Crystal record: In2GaAlSb4 (Cm)

This crystal was derived from In2GaAlP4 (Cm; itself made from InP by substitution) by replacing P by Sb.

The geometry is from PBEsol (our DFT code, 420 eV cutoff) under symmetry constraints. Values from the machine-learned potential PET-MAD-S 1.6 follow a separate relaxation.

Computing times, on virtual CPUs of a shared Intel Xeon (Granite Rapids) server
Method | k-points | One run
PBEsol (our DFT code) | 6×4×6 | 4.1 min on 6 CPUs
PET-MAD-S 1.6 | n/a | 1 s on 1 CPU
One run is the wall time to compute the 16-atom cell from scratch, at fixed geometry with those k-points, plus any analysis of its bands, orbitals and charges, which differs between methods.

Monoclinic, Cm (No. 8), with a = 29.275 Å, b = 4.476 Å, c = 7.745 Å, β = 95.0°
Al 2a (0.8723, 0, 0.630), 2a (0.6265, 0, 0.875)
Sb 2a (0.9121, 0, 0.954), 2a (0.4002, 0, 0.480), 2a (0.2820, 0, 0.079), 2a (0.1570, 0, 0.729), 2a (0.0274, 0, 0.332), 2a (0.7803, 0, 0.611), 2a (0.6558, 0, 0.209), 2a (0.5345, 0, 0.853)
Ga 2a (0.0031, 0, 0.994), 2a (0.2485, 0, 0.751)
In 2a (0.4967, 0, 0.505), 2a (0.3781, 0, 0.119), 2a (0.1235, 0, 0.376), 2a (0.7518, 0, 0.253)

Al has 4 Sb at 2.66 to 2.69 Å; In has 4 Sb at 2.79 to 2.82 Å; Ga has 4 Sb at 2.65 to 2.69 Å.

Formation energy (eV/atom): PBEsol gives −0.086, PET-MAD-S 1.6 gives −0.230
Volume per atom (Å³): PBEsol gives 31.59, PET-MAD-S 1.6 gives 31.98
Bulk modulus (GPa): PET-MAD-S 1.6 gives 45

It has no band gap in PBEsol. mBJ in the program VASP has no result, as it failed a test of convergence.

At 0 K, PET-MAD-S 1.6 finds no imaginary vibration in a supercell of 32 atoms.